Relaxed structures: MoF5

One point defect at a time was put into MoF5: F vacancy (site 2 of 3); Ar interstitial. The perfect cell has 36 atoms. Its lattice was held, and the atoms relaxed.

MoF5 (C2/c), spin-polarized, relaxed in r2SCAN+rVV10:
{"group": "C2/c", "cell": {"a": 9.392, "b": 4.882, "c": 7.521, "beta": 114.23}, "sites": [["F", "4e", 0, 0.1443, 0.75], ["F", "8f", 0.0936, 0.3125, 0.4621], ["F", "8f", 0.1979, 0.1381, 0.1388], ["Mo", "4a", 0, 0, 0]]}

MoF5 (C2/c), spin-polarized, relaxed in rVV10:
{"group": "C2/c", "cell": {"a": 9.497, "b": 5.017, "c": 7.643, "beta": 114.26}, "sites": [["F", "4e", 0, 0.1298, 0.75], ["F", "8f", 0.0923, 0.3143, 0.4654], ["F", "8f", 0.1941, 0.1516, 0.1349], ["Mo", "4a", 0, 0, 0]]}

A neutral F vacancy (site 2 of 3) in MoF5 (C2/c), 36-atom cell, spin-polarized, relaxed in r2SCAN+rVV10:
35
Lattice="3.3986 0 -6.7095 -4.6911 -7.323 -0.2161 -4.6911 7.323 -0.2161" pbc="T T T"
Mo -1.334 -2.557 -6.923
Mo -1.314 2.471 -6.922
F -2.321 3.998 -6.761
F -2.337 -5.801 -6.69
F -2.273 -0.963 -6.706
F -4.605 0.73 -6.142
F 0.029 -1.862 -5.9
F 0.014 3.203 -5.835
F -2.196 -3.317 -5.298
F -2.188 1.771 -5.258
F -2.095 6.621 -5.235
F -4.39 3.158 -4.573
F -3.878 -1.387 -4.541
F 0.304 0.592 -4.368
F -2 -5.741 -3.797
Mo -7.647 0.011 -3.784
F -1.931 3.977 -3.774
Mo -3.142 -2.75 -3.576
Mo -3.007 2.485 -3.565
F -4.156 -4.237 -3.281
F -4.023 0.968 -3.329
F -3.907 5.775 -3.325
F -1.505 -2.698 -2.774
F -6.235 -0.635 -2.794
F -1.65 1.725 -2.57
F -3.825 -6.619 -1.895
F -3.925 -1.892 -1.891
F -3.841 3.185 -1.879
F -6.068 1.802 -1.283
F -6.131 -3.199 -1.213
F -1.388 -0.646 -1.016
F -3.671 -4.068 -0.466
F -3.681 0.974 -0.388
F -3.683 5.811 -0.389
Mo -4.688 -7.3 -0.221

A neutral F vacancy (site 2 of 3) in MoF5 (C2/c), 36-atom cell, spin-polarized, relaxed in rVV10:
35
Lattice="3.4481 0 -6.8209 -4.7438 -7.5261 -0.2118 -4.7438 7.5261 -0.2118" pbc="T T T"
Mo -1.292 -7.494 -7.028
Mo -1.342 -2.627 -7.028
Mo -1.312 2.525 -7.029
F -2.318 4.098 -6.885
F -2.303 -5.927 -6.809
F -2.311 -1.026 -6.823
F -4.659 0.796 -6.24
F 0.025 -1.897 -5.993
F 0.021 3.321 -5.965
F -2.216 -3.379 -5.365
F -2.199 1.86 -5.337
F -2.116 6.88 -5.313
F -3.938 -1.436 -4.611
F -4.425 3.267 -4.599
F 0.342 0.691 -4.421
F -2.053 -5.873 -3.823
Mo -7.727 0.024 -3.821
F -1.981 4.082 -3.827
Mo -3.171 -2.796 -3.63
Mo -3.026 2.528 -3.615
F -4.01 0.947 -3.4
F -3.925 5.944 -3.395
F -4.193 -4.304 -3.35
F -1.517 -2.718 -2.83
F -6.308 -0.699 -2.85
F -1.643 1.737 -2.633
F -3.864 -6.867 -1.91
F -3.971 -1.96 -1.92
F -3.873 3.182 -1.903
F -6.121 1.775 -1.257
F -6.192 -3.316 -1.217
F -1.396 -0.703 -0.989
F -3.712 -4.153 -0.464
F -3.765 0.956 -0.365
F -3.765 5.966 -0.382

A neutral Ar interstitial in MoF5 (C2/c), 36-atom cell, spin-polarized, relaxed in r2SCAN+rVV10:
37
Lattice="3.3986 0 -6.7095 -4.6911 -7.323 -0.2161 -4.6911 7.323 -0.2161" pbc="T T T"
F -2.302 -0.762 -6.832
Mo -1.395 2.837 -6.474
F -4.902 0.631 -6.304
F 0.31 3.296 -6.055
F -0.156 -1.819 -5.676
F -2.509 1.695 -5.633
F -2.326 -3.049 -5.422
F -2.052 6.584 -5.163
F -1.634 3.783 -4.919
F -4.42 3.238 -4.651
F -4.514 -1.624 -4.603
F 0.544 0.742 -4.28
F -1.996 -0.82 -4.003
F -1.848 -5.721 -3.938
Mo -7.578 -0.133 -3.751
Mo -3.064 -2.268 -3.707
F -3.789 -3.925 -3.362
F -3.463 5.48 -3.251
F -4.065 0.94 -3.199
Mo -5.053 2.481 -3.099
F -1.471 -3.117 -2.761
F -6.063 -0.501 -2.812
Ar -1.584 2.092 -2.77
F -0.627 -0.461 -2.035
F -3.756 -1.64 -1.905
F -3.447 -6.612 -1.812
F -3.971 3.328 -1.609
F -6.079 -2.888 -1.392
F -5.95 2.009 -1.407
F -3.723 -3.857 -0.52
F -5.931 4.133 -0.365
F -3.909 5.722 -0.41
F -5.618 -5.659 -0.284
Mo -4.727 -2.326 -0.288
Mo -0.223 -0.04 -0.264
F -1.963 -0.588 -0.187
F -3.94 1.261 -0.205

A neutral Ar interstitial in MoF5 (C2/c), 36-atom cell, spin-polarized, relaxed in rVV10:
37
Lattice="3.4481 0 -6.8209 -4.7438 -7.5261 -0.2118 -4.7438 7.5261 -0.2118" pbc="T T T"
F -2.296 -0.788 -6.935
Mo -1.395 2.902 -6.573
F -4.937 0.64 -6.416
F 0.332 3.392 -6.166
F -0.159 -1.889 -5.758
F -2.549 1.744 -5.745
F -2.371 -3.122 -5.502
F -2.01 6.775 -5.204
F -1.645 3.866 -4.997
F -4.413 3.343 -4.707
F -4.58 -1.723 -4.624
F 0.569 0.755 -4.355
F -1.838 -5.852 -3.996
F -2.046 -0.856 -4.047
Mo -7.626 -0.11 -3.796
Mo -3.089 -2.353 -3.743
F -3.801 -4.042 -3.383
F -4.072 1.02 -3.279
F -3.552 5.711 -3.306
Mo -5.084 2.568 -3.157
F -1.447 -3.201 -2.83
F -6.089 -0.489 -2.838
Ar -1.558 2.197 -2.808
F -0.7 -0.396 -2.056
F -3.774 -1.736 -1.905
F -3.475 -6.816 -1.835
F -4.007 3.413 -1.66
F -6.02 2.065 -1.497
F -6.163 -2.946 -1.413
F -3.831 -3.984 -0.474
F -6.012 4.203 -0.371
F -3.993 5.881 -0.437
F -5.727 -5.859 -0.28
Mo -4.797 -2.395 -0.276
Mo -0.235 -0.043 -0.269
F -3.987 1.297 -0.205
F -1.973 -0.666 -0.128
